Relaxed structures: Co3Cu2

Films of Co3Cu2 with (001) faces were cut to different thicknesses. Each has the bulk's composition, and bare surfaces. Indices refer to the conventional cell of the ordered crystal (C2/m). On the cubic axes of the simpler crystal in which Co and Cu aren't told apart, (001) is of the type {210}. The in-plane lattice was held at the bulk's, and all atoms relaxed.

The (001) surface of Co3Cu2 (C2/m), 3.9 Å film, spin-polarized, relaxed in PBEsol (VASP):
5
Lattice="4.2858 0.0016 0 -1.4168 3.1823 0 0 0 16.1738" pbc="T T F"
Cu 2.44 1.086 6.528
Co 0.306 0.136 7.431
Co 1.074 2.385 8.087
Co 3.258 1.45 8.742
Cu 1.124 0.501 9.646

The (001) surface of Co3Cu2 (C2/m), 7.9 Å film, spin-polarized, relaxed in PBEsol (VASP):
10
Lattice="4.2858 0.0016 0 -1.4168 3.1823 0 0 0 20.1176" pbc="T T F"
Cu 2.514 1.119 6.554
Co 0.346 0.154 7.441
Co 1.038 2.369 8.006
Co 3.248 1.446 8.838
Cu 1.084 0.483 9.705
Cu 1.758 2.689 10.412
Co -0.406 1.726 11.279
Co 1.804 0.803 12.111
Co 2.496 3.018 12.676
Cu 0.329 2.053 13.564

The (001) surface of Co3Cu2 (C2/m), 11.8 Å film, spin-polarized, relaxed in PBEsol (VASP):
15
Lattice="4.2858 0.0016 0 -1.4168 3.1823 0 0 0 24.0613" pbc="T T F"
Cu 2.51 1.118 6.554
Co 0.347 0.154 7.436
Co 1.043 2.371 8.014
Co 3.247 1.446 8.832
Cu 1.088 0.484 9.692
Cu 1.78 2.699 10.437
Co -0.384 1.735 11.288
Co 1.768 0.787 12.031
Co 2.505 3.022 12.773
Cu 0.34 2.058 13.624
Cu 2.449 1.09 14.37
Co 0.29 0.129 15.23
Co 1.078 2.386 16.048
Co 3.19 1.42 16.625
Cu 1.027 0.457 17.507
